Mn2OsC6As6 (P-31m)

This crystal was modelled from Mn2RuC6N6 (P-31m) by replacing N by As, then replacing Ru by Os.

Method
Our DFT code relaxed the cell in r2SCAN, with our DFT code's soft PAW datasets, plane waves to 500 eV, Gaussian smearing of 0.1 eV. A copy was also relaxed with PBEsol (our DFT code).

Computing times, on virtual CPUs of a shared AMD EPYC server
Method | k-points | One run
r2SCAN (our DFT code) | 5×5×5 | 77 s on 2 CPUs
PBEsol (our DFT code) | 5×5×5 | 77 s on 1 CPU
revTPSS (VASP) | 5×5×5 | not given
r2SCAN+SOC (VASP) | 5×5×5 | not given
mBEEF (VASP) | 5×5×5 | not given
HISS (our DFT code) | 5×5×5 | 81 s on 16 CPUs
HSE06 (our DFT code) | 5×5×5 | 63 s on 16 CPUs
PBEsol+DMFT (w2dynamics) | 6×6×6 | not given
One run is the wall time to compute the 15-atom cell from scratch, at fixed geometry with those k-points, plus any analysis of its bands, orbitals and charges, which differs between methods. DMFT's k-points and times are for primitive cells, which can have fewer atoms, and one run covers its bands and all the iterations of its loop.

r2SCAN tends to overstate a metal's moments. The formation energy's elemental references include diamond-cubic C and antiferromagnetic fcc Mn. The density of states is a broadened average over interpolated bands, and can be 20% or more from the value at the Fermi level itself. Bulk Mn2OsC6As6 was computed with parallel spins. At its relaxed geometry under PBEsol, one antiparallel start ends about 20 meV per magnetic atom higher, and no other order was tried.

Structure
The crystal is trigonal (P-31m). Its primitive cell in extended XYZ format, in Å:
15
Lattice="7.4314 0 0 -3.7157 6.4358 0 0 0 6.8982" pbc="T T T"
C 1.636 0 2.307
C 5.795 0 4.592
C -0.818 1.417 2.307
C -2.897 5.019 4.592
C 2.897 5.019 2.307
C 0.818 1.417 4.592
As 3.192 0 1.573
As 4.239 0 5.325
As -1.596 2.765 1.573
As -2.12 3.671 5.325
As 2.12 3.671 1.573
As 1.596 2.765 5.325
Mn 0 4.291 0
Mn 3.716 2.145 0
Os 0 0 3.449

Properties
Property | Method and value
Formation energy (eV/atom) | r2SCAN gives 1.094, PBEsol gives 1.347
Spin moment per atom (μB) | r2SCAN gives 0.67, PBEsol gives 0.66
Volume per atom (Å³) | r2SCAN gives 21.99, PBEsol gives 19.96
Density of states within 0.4 eV of E_F (states/eV per atom) | r2SCAN gives 0.14, PBEsol gives 0.35

It has no band gap in r2SCAN. Dynamical mean-field theory (PBEsol+DMFT in w2dynamics; U = 6 eV and J = 0.76 eV on Mn d; a static U of 2 eV on As p) describes the paramagnet at 600 K. Such results depend on U and J, and a gap is typically 0.6 eV off. The paramagnet is an insulator, whose states are 7% Mn d just below the gap and 2% just above. It has a gap of about 0.3 eV and unscreened d moments of up to 4.7 μB.

Stability
At 0 K, r2SCAN finds no imaginary vibration at the zone centre, though the machine-learned potential SevenNet-l3i5 finds it unstable, with imaginary vibration at the zone centre (down to 222i cm⁻¹). In r2SCAN it is unstable against its elements.